Relaxed structures: Ga2Al2AsSb3

In Ga2Al2AsSb3, every As atom was replaced by N or P. Each began in the structure of Ga2Al2AsSb3, and the atoms and the lattice relaxed within its symmetry.

Ga2Al2AsSb3 (P-4m2), relaxed in PBE (CP2K):
{"group": "P-4m2", "cell": {"a": 4.33, "c": 12.249}, "sites": [["Al", "2g", 0, 0.5, 0.8703], ["As", "1d", 0, 0, 0.5], ["Ga", "2g", 0, 0.5, 0.3879], ["Sb", "1a", 0, 0, 0], ["Sb", "2f", 0.5, 0.5, 0.2586]]}

Ga2Al2PSb3 (P-4m2), relaxed in PBE (CP2K):
{"group": "P-4m2", "cell": {"a": 4.283, "c": 12.144}, "sites": [["Al", "2g", 0, 0.5, 0.8678], ["Ga", "2g", 0, 0.5, 0.3952], ["P", "1d", 0, 0, 0.5], ["Sb", "1a", 0, 0, 0], ["Sb", "2f", 0.5, 0.5, 0.2635]]}

Ga2Al2PSb3 (P-4m2), held on the lattice of Ga2Al2AsSb3, relaxed in PBEsol (VASP):
{"group": "P-4m2", "cell": {"a": 4.269, "c": 12.047}, "sites": [["Al", "2g", 0, 0.5, 0.8672], ["Ga", "2g", 0, 0.5, 0.395], ["P", "1d", 0, 0, 0.5], ["Sb", "1a", 0, 0, 0], ["Sb", "2f", 0.5, 0.5, 0.2649]]}
